Relaxed structures: WMo2

Films of WMo2 with (11-20) faces were cut to different thicknesses. Each has the bulk's composition, and bare surfaces. Indices refer to the conventional cell of the ordered crystal (P-3m1). On the cubic axes of the simpler crystal in which Mo and W aren't told apart, (11-20) is of the type {110}. The in-plane lattice was held at the bulk's, and all atoms relaxed.

WMo2 (P-3m1), relaxed in PBE (Quantum ESPRESSO):
{"group": "P-3m1", "cell": {"a": 4.478, "c": 2.744}, "sites": [["Mo", "2d", "1/3", "2/3", 0.1648], ["W", "1b", 0, 0, 0.5]]}

The (11-20) surface of WMo2 (P-3m1), 4.5 Å film, relaxed in PBE (Quantum ESPRESSO):
6
Lattice="2.7437 0 0 0 7.7567 0 0 0 15.2418" pbc="T T F"
Mo 2.293 1.304 6.596
W 1.372 3.878 6.615
Mo 0.451 6.452 6.596
W 1.372 0 8.627
Mo 0.451 2.574 8.646
Mo 2.293 5.183 8.646

The (11-20) surface of WMo2 (P-3m1), 6.7 Å film, relaxed in PBE (Quantum ESPRESSO):
9
Lattice="2.7437 0 0 0 7.7567 0 0 0 17.4837" pbc="T T F"
Mo 2.303 1.298 6.577
W 1.372 3.878 6.586
Mo 0.44 6.459 6.577
W 1.372 0 8.742
Mo 0.461 2.59 8.742
Mo 2.283 5.167 8.742
Mo 2.303 1.298 10.907
W 1.372 3.878 10.897
Mo 0.44 6.459 10.907

The (11-20) surface of WMo2 (P-3m1), 9.0 Å film, relaxed in PBE (Quantum ESPRESSO):
12
Lattice="2.7437 0 0 0 7.7567 0 0 0 19.7255" pbc="T T F"
Mo 2.299 1.301 6.574
W 1.372 3.878 6.595
Mo 0.444 6.456 6.574
W 1.372 0 8.725
Mo 0.457 2.588 8.742
Mo 2.286 5.168 8.742
Mo 2.286 1.29 10.984
W 1.372 3.878 11
Mo 0.457 6.467 10.984
W 1.372 0 13.131
Mo 0.444 2.578 13.152
Mo 2.299 5.179 13.152

The (11-20) surface of WMo2 (P-3m1), 11.2 Å film, relaxed in PBE (Quantum ESPRESSO):
15
Lattice="2.7437 0 0 0 7.7567 0 0 0 21.9674" pbc="T T F"
Mo 2.3 1.3 6.585
W 1.372 3.878 6.603
Mo 0.444 6.457 6.585
W 1.372 0 8.733
Mo 0.459 2.587 8.737
Mo 2.285 5.17 8.737
Mo 2.289 1.29 10.984
W 1.372 3.878 10.984
Mo 0.454 6.466 10.984
W 1.372 0 13.234
Mo 0.459 2.587 13.23
Mo 2.285 5.17 13.23
Mo 2.3 1.3 15.383
W 1.372 3.878 15.364
Mo 0.444 6.457 15.383
